Computed properties of Rb2CaPbBr6 (Fm-3m)

Rb2CaPbBr6 was built from Cs2CaPbBr6 (Fm-3m) by replacing Cs by Rb.

How was it computed?
HSE06: hybrid DFT (VASP), gave the structure
r2SCAN: meta-GGA DFT (VASP), relaxed for itself
PET-OMAD-S: machine-learned potential, relaxed for itself
rSCAN: meta-GGA DFT (GPAW), at the HSE06 geometry

Computing times, on virtual CPUs of a shared Intel Xeon server
Method | k-points | One run
HSE06 (VASP) | 2×2×2 | not given
r2SCAN (VASP) | 4×4×4 | not given
rSCAN (GPAW) | 4×4×4 | 9.6 min on 2 CPUs
TASK (GPAW) | 4×4×4 | 4.4 min on 2 CPUs
B3LYP (VASP) | 2×2×2 | not given
PET-OMAD-S | n/a | 1.2 s on 1 CPU
One run is the wall time to compute the 10-atom cell from scratch, at fixed geometry with those k-points, plus any analysis of its bands, orbitals and charges, which differs between methods. Semilocal runs correct the energies, forces and stresses of HSE06 (VASP) and B3LYP (VASP) for a coarse k-mesh, and a single run's time leaves them out.

A machine-learned potential finds that this structure, once disturbed, distorts and gains at least 32 meV per atom. Spin-orbit coupling is left out of the properties listed below, though the crystal holds Pb. The formation energy's elemental references include the Br2 molecule. The HSE06 k-mesh is coarse, which can put its gap about 0.05 eV off.

Where are the atoms?
The crystal is cubic, Fm-3m (No. 225), with a = 11.677 Å. Its sites are Ca 4a (0, 0, 0); Br 24e (0, 0, 0.2450); Rb 8c (1/4, 1/4, 1/4); Pb 4b (0, 0, 1/2). Ca has 6 Br at 2.86 Å; Pb has 6 Br at 2.98 Å.

What is known of its stability?
At 0 K, PET-OMAD-S finds it unstable, with imaginary vibration at the zone centre (down to 38i cm⁻¹).

What does the calculation predict?
Property | HSE06 | r2SCAN | PET-OMAD-S | rSCAN
Band gap (eV) | 4.64 | 4.23 | n/a | 4.16
Formation energy (eV/atom) | −1.757 | −1.905 | −1.674 | n/a
Volume per atom (Å³) | 39.81 | 39.22 | 38.10 | n/a
Harmonic-mean electron mass (m_e) | 0.434 | 0.457 | n/a | n/a
Harmonic-mean hole mass (m_e) | 1.17 | 1.14 | n/a | n/a

In HSE06 the gap is direct; the valence edge is mainly Br p and Pb s; the conduction edge is mainly Pb p.